Computed properties of In4AlN5 (R3m)

In4AlN5 was derived from In4AlAs5 (R3m; itself made from InAs by substitution) by replacing As by N.

PBE: plane-wave DFT (VASP), gave the structure
PET-MAD-S 1.6: machine-learned potential, relaxed for itself

Computing times, on virtual CPUs of a shared server
Method | k-points | One run
PBE (VASP) | 8×8×8 | 3.1 min on 2 CPUs
PET-MAD-S 1.6 | n/a | under 1 s on 1 CPU
One run is the wall time to compute the 10-atom cell from scratch, at fixed geometry with those k-points, plus any analysis of its bands, orbitals and charges, which differs between methods.

Trigonal, R3m (No. 160, hexagonal axes), with a = 3.477 Å, c = 42.893 Å
Al 3a (0, 0, 0.0490)
N 3a (0, 0, 0.0053), 3a (0, 0, 0.6029), 3a (0, 0, 0.2005), 3a (0, 0, 0.7981), 3a (0, 0, 0.3945)
In 3a (0, 0, 0.6536), 3a (0, 0, 0.2512), 3a (0, 0, 0.8487), 3a (0, 0, 0.4461)

Al has 4 N at 1.88 to 2.07 Å; In has 4 N at 2.16 to 2.21 Å.

Property | Method and value
Formation energy (eV/atom) | PBE gives −0.120, PET-MAD-S 1.6 gives −0.339
Volume per atom (Å³) | PBE gives 14.97, PET-MAD-S 1.6 gives 14.52
Bulk modulus (GPa) | PET-MAD-S 1.6 gives 148

It has no band gap in PBE.

At 0 K, PET-MAD-S 1.6 finds no imaginary vibration in a supercell of 40 atoms.